Relaxed structures: BiSbTe3

In a sheet of BiSbTe3, a fraction x of the Te atoms was replaced by Se. Every composition used one cell of 10 atoms with 6 of these sites, and the atoms and the in-plane lattice relaxed.

A sheet of Bi2Sb2Te5Se, relaxed in PBE (GPAW):
10
Lattice="0 4.3252 0 -7.4974 0 0 0 0 20.4283" pbc="T T F"
Te -4.916 2.163 6.411
Se -1.314 0 6.666
Sb -3.658 0 8.035
Bi -0.042 2.163 8.22
Te -6.21 0 10.195
Te -2.549 2.163 10.178
Bi -1.232 0 12.155
Sb -5.036 2.163 12.33
Te -3.81 0 13.971
Te -7.455 2.163 13.979

A sheet of BiSbTeSe2, relaxed in PBE (GPAW):
10
Lattice="0 4.1931 0 -7.2752 0 0 0 0 20.1539" pbc="T T F"
Se -4.77 2.097 6.457
Se -1.248 0 6.573
Sb -3.613 0 7.902
Bi -7.22 2.097 8.168
Te -2.483 2.097 10.015
Se -6.08 0 10.097
Bi -1.177 0 12.031
Sb -4.899 2.097 12.089
Se -3.722 0 13.523
Te -7.214 2.097 13.915

A sheet of Bi2Sb2TeSe5, relaxed in PBE (GPAW):
10
Lattice="0 4.157 0 -7.2366 0 0 0 0 20.0853" pbc="T T F"
Se -1.296 0 6.425
Se -4.724 2.079 6.521
Sb -3.534 0 7.935
Bi -0.064 2.079 8.081
Se -2.384 2.079 9.997
Te -5.972 0 10.07
Bi -1.24 0 11.908
Sb -4.849 2.079 12.247
Se -7.198 2.079 13.556
Se -3.703 0 13.685

A sheet of BiSbSe3, relaxed in PBE (GPAW):
10
Lattice="0 4.1151 0 -7.1756 0 0 0 0 19.9481" pbc="T T F"
Se -1.282 0 6.481
Se -4.695 2.058 6.48
Sb -3.548 0 7.951
Bi -0.02 2.058 8.126
Se -5.991 0 9.997
Se -2.378 2.058 9.951
Bi -1.173 0 11.822
Sb -4.82 2.058 11.997
Se -3.674 0 13.468
Se -7.087 2.058 13.467
